Relaxed structures: MoN

Shear strain was applied to MoN between [0001] and [1-100]. The strain is the decrease of the right angle between them, in hundredths of a radian. Only the atoms relaxed in the strained cells.

MoN (P63mc), +2.25% shear strain between [0001] and [1-100], relaxed in PBEsol:
{"group": "Cm", "cell": {"a": 9.846, "b": 5.684, "c": 5.62, "beta": 91.29}, "sites": [["Mo", "2a", 0.001, 0, 0.4853], ["Mo", "2a", 0.0021, 0, 0.9852], ["Mo", "2a", 0.0103, 0.5, 0.9914], ["Mo", "2a", 0.4891, 0, 0.4933], ["Mo", "4b", 0.2439, 0.2656, 0.9932], ["Mo", "4b", 0.255, 0.234, 0.4922], ["N", "2a", 0.1664, 0.5, 0.7222], ["N", "2a", 0.1677, 0, 0.7469], ["N", "2a", 0.3328, 0, 0.2222], ["N", "2a", 0.3342, 0.5, 0.2467], ["N", "4b", 0.0828, 0.2511, 0.2476], ["N", "4b", 0.4165, 0.2514, 0.7475]]}

MoN (P63mc), +4.5% shear strain between [0001] and [1-100], relaxed in PBEsol (doubtful: the cells may differ in a second way, such as a distortion that only some of them made, so their differences needn't come from the stated change):
{"group": "Cm", "cell": {"a": 9.848, "b": 5.684, "c": 5.621, "beta": 92.58}, "sites": [["Mo", "2a", 0.0086, 0, 0.4866], ["Mo", "2a", 0.0092, 0.5, 0.9916], ["Mo", "2a", 0.4906, 0, 0.4949], ["Mo", "2a", 0.4918, 0.5, 0.9897], ["Mo", "4b", 0.2495, 0.2669, 0.9911], ["Mo", "4b", 0.2504, 0.2321, 0.491], ["N", "2a", 0.1668, 0, 0.756], ["N", "2a", 0.1671, 0.5, 0.7242], ["N", "2a", 0.333, 0.5, 0.2564], ["N", "2a", 0.3332, 0, 0.2246], ["N", "4b", 0.0832, 0.2517, 0.2416], ["N", "4b", 0.4167, 0.2516, 0.7414]]}

MoN (P63mc), +6.75% shear strain between [0001] and [1-100], relaxed in PBEsol (doubtful: the cells may differ in a second way, such as a distortion that only some of them made, so their differences needn't come from the stated change):
{"group": "Cm", "cell": {"a": 9.851, "b": 5.684, "c": 5.623, "beta": 93.87}, "sites": [["Mo", "2a", 0.0092, 0.5, 0.9908], ["Mo", "2a", 0.0092, 0, 0.4859], ["Mo", "2a", 0.4906, 0, 0.4957], ["Mo", "2a", 0.4911, 0.5, 0.9908], ["Mo", "4b", 0.2499, 0.2663, 0.9909], ["Mo", "4b", 0.2501, 0.2322, 0.4909], ["N", "2a", 0.1671, 0, 0.7568], ["N", "2a", 0.1677, 0.5, 0.724], ["N", "2a", 0.3324, 0.5, 0.2576], ["N", "2a", 0.3329, 0, 0.2247], ["N", "4b", 0.0829, 0.2524, 0.2412], ["N", "4b", 0.4171, 0.2524, 0.7408]]}
